Relaxed structures: CuInHfSe4

In CuInHfSe4, one Cu atom in 4 was replaced by Mn, Zn or Cd. All runs used one cell of 28 atoms, in which the atoms and the lattice relaxed.

CuInHfSe4 (Imma), relaxed in r2SCAN (VASP):
{"group": "Imma", "cell": {"a": 7.649, "b": 7.765, "c": 11.204}, "sites": [["Cu", "4e", 0, 0.25, 0.6199], ["Hf", "4c", 0.25, 0.25, 0.25], ["In", "4a", 0, 0, 0], ["Se", "8h", 0, 0.009, 0.2546], ["Se", "8i", 0.2476, 0.25, 0.0095]]}

CuInHfSe4 (Imma), relaxed in PBEsol (GPAW):
{"group": "Imma", "cell": {"a": 7.559, "b": 7.734, "c": 11.133}, "sites": [["Cu", "4e", 0, 0.25, 0.6213], ["Hf", "4c", 0.25, 0.25, 0.25], ["In", "4a", 0, 0, 0], ["Se", "8h", 0, 0.0074, 0.2553], ["Se", "8i", 0.2492, 0.25, 0.0092]]}

Mn substituting for Cu in CuInHfSe4 (Imma), 1 in 4, spin-polarized, relaxed in r2SCAN (VASP):
28
Lattice="-7.6498 0 0 0 -7.8277 0 0 0 11.2673" pbc="T T T"
Se -5.715 -1.957 0.141
Se -1.934 -1.957 0.141
Mn -3.825 -5.871 1.377
Se 0 -3.863 2.84
Se -3.825 -3.808 2.842
Hf -5.796 -1.957 2.838
Hf -1.854 -1.957 2.838
Se -3.825 -0.106 2.842
Se 0 -0.051 2.84
Cu 0 -5.871 4.264
Se -5.74 -1.957 5.515
Se -1.91 -1.957 5.515
Se -5.726 -5.871 5.734
Se -1.923 -5.871 5.734
In -3.825 -3.892 5.715
In -3.825 -0.022 5.715
Cu 0 -1.957 7.002
Se 0 -7.764 8.41
Hf -5.742 -5.871 8.377
Hf -1.908 -5.871 8.377
Se 0 -3.978 8.41
Se -3.825 -7.754 8.508
Se -3.825 -3.988 8.508
Cu -3.825 -1.957 9.899
Se -5.8 -5.871 11.095
Se -1.85 -5.871 11.095
In 0 -3.852 11.22
In 0 -0.062 11.22

Mn substituting for Cu in CuInHfSe4 (Imma), 1 in 4, spin-polarized, relaxed in PBEsol (GPAW):
28
Lattice="-7.5426 0 0 0 -7.7809 0 0 0 11.1908" pbc="T T T"
Se -5.623 -1.945 0.127
Se -1.92 -1.945 0.127
Mn -3.771 -5.836 1.379
Se -3.771 -3.813 2.807
Se 0 -3.849 2.834
Hf -5.702 -1.945 2.804
Hf -1.841 -1.945 2.804
Se -3.771 -0.078 2.807
Se 0 -0.042 2.834
Cu 0 -5.836 4.204
Se -5.667 -1.945 5.481
Se -1.876 -1.945 5.481
Se -5.658 -5.836 5.679
Se -1.885 -5.836 5.679
In -3.771 -3.869 5.69
In -3.771 -0.022 5.69
Cu 0 -1.945 6.974
Hf -5.663 -5.836 8.315
Hf -1.88 -5.836 8.315
Se 0 -7.732 8.35
Se 0 -3.939 8.35
Se -3.771 -7.718 8.471
Se -3.771 -3.954 8.471
Cu -3.771 -1.945 9.806
Se -5.696 -5.836 11.034
Se -1.847 -5.836 11.034
In 0 -3.836 11.158
In 0 -0.054 11.158

Zn substituting for Cu in CuInHfSe4 (Imma), 1 in 4, relaxed in r2SCAN (VASP):
28
Lattice="-7.6353 0 0 0 -7.8121 0 0 0 11.226" pbc="T T T"
Se -5.714 -1.953 0.125
Se -1.921 -1.953 0.125
Zn -3.818 -5.859 1.35
Se 0 -3.853 2.84
Se -3.818 -3.827 2.793
Hf -5.772 -1.953 2.81
Hf -1.864 -1.953 2.81
Se -3.818 -0.079 2.793
Se 0 -0.053 2.84
Cu 0 -5.859 4.248
Se -5.721 -1.953 5.489
Se -1.915 -1.953 5.489
Se -5.718 -5.859 5.716
Se -1.917 -5.859 5.716
In -3.818 -3.892 5.671
In -3.818 -0.014 5.671
Cu 0 -1.953 6.981
Se 0 -7.746 8.395
Hf -5.726 -5.859 8.36
Hf -1.909 -5.859 8.36
Se 0 -3.972 8.395
Se -3.818 -7.741 8.476
Se -3.818 -3.977 8.476
Cu -3.818 -1.953 9.855
Se -5.773 -5.859 11.089
Se -1.863 -5.859 11.089
In 0 -3.857 11.214
In 0 -0.049 11.214

Zn substituting for Cu in CuInHfSe4 (Imma), 1 in 4, relaxed in PBEsol (GPAW):
28
Lattice="-7.5418 0 0 0 -7.7857 0 0 0 11.1545" pbc="T T T"
Se -5.635 -1.946 0.116
Se -1.907 -1.946 0.116
Zn -3.771 -5.839 1.354
Se -3.771 -3.819 2.772
Se 0 -3.85 2.833
Hf -5.698 -1.946 2.789
Hf -1.844 -1.946 2.789
Se -3.771 -0.073 2.772
Se 0 -0.043 2.833
Cu 0 -5.839 4.196
Se -5.66 -1.946 5.464
Se -1.882 -1.946 5.464
Se -5.653 -5.839 5.662
Se -1.889 -5.839 5.662
In -3.771 -3.876 5.652
In -3.771 -0.017 5.652
Cu 0 -1.946 6.961
Se 0 -7.731 8.33
Hf -5.657 -5.839 8.298
Hf -1.884 -5.839 8.298
Se 0 -3.947 8.33
Se -3.771 -7.723 8.443
Se -3.771 -3.956 8.443
Cu -3.771 -1.946 9.77
Se -5.703 -5.839 11.017
Se -1.839 -5.839 11.017
In 0 -3.843 11.143
In 0 -0.049 11.143

Cd substituting for Cu in CuInHfSe4 (Imma), 1 in 4, relaxed in r2SCAN (VASP):
28
Lattice="-7.6797 0 0 0 -7.8625 0 0 0 11.3093" pbc="T T T"
Se -5.734 -1.966 0.154
Se -1.946 -1.966 0.154
Cd -3.84 -5.897 1.384
Se 0 -3.882 2.849
Se 0 -0.05 2.849
Se -3.84 -3.769 2.917
Hf -5.838 -1.966 2.868
Hf -1.842 -1.966 2.868
Se -3.84 -0.163 2.917
Cu 0 -5.897 4.281
Se -5.762 -1.966 5.552
Se -1.917 -1.966 5.552
Se -5.735 -5.897 5.743
Se -1.945 -5.897 5.743
In -3.84 -3.898 5.766
In -3.84 -0.034 5.766
Cu 0 -1.966 7.023
Se 0 -7.796 8.415
Hf -5.771 -5.897 8.38
Hf -1.909 -5.897 8.38
Se 0 -3.998 8.415
Se -3.84 -7.778 8.55
Se -3.84 -4.016 8.55
Cu -3.84 -1.966 9.94
Se -5.892 -5.897 11.081
Se -1.787 -5.897 11.081
In 0 -3.845 11.23
In 0 -0.086 11.23

Cd substituting for Cu in CuInHfSe4 (Imma), 1 in 4, relaxed in PBEsol (GPAW):
28
Lattice="-7.5807 0 0 0 -7.8257 0 0 0 11.2369" pbc="T T T"
Se -5.647 -1.956 0.145
Se -1.934 -1.956 0.145
Cd -3.79 -5.869 1.386
Se 0 -3.877 2.839
Hf -5.761 -1.956 2.841
Hf -1.819 -1.956 2.841
Se 0 -0.036 2.839
Se -3.79 -3.762 2.899
Se -3.79 -0.151 2.899
Cu 0 -5.869 4.229
Se -5.694 -1.956 5.522
Se -1.886 -1.956 5.522
Se -5.666 -5.869 5.687
Se -1.914 -5.869 5.687
In -3.79 -3.877 5.753
In -3.79 -0.036 5.753
Cu 0 -1.956 6.996
Hf -5.695 -5.869 8.316
Hf -1.886 -5.869 8.316
Se 0 -7.772 8.353
Se 0 -3.966 8.353
Se -3.79 -7.751 8.523
Se -3.79 -3.987 8.523
Cu -3.79 -1.956 9.855
Se -5.815 -5.869 11.011
Se -1.766 -5.869 11.011
In 0 -3.825 11.155
In 0 -0.088 11.155
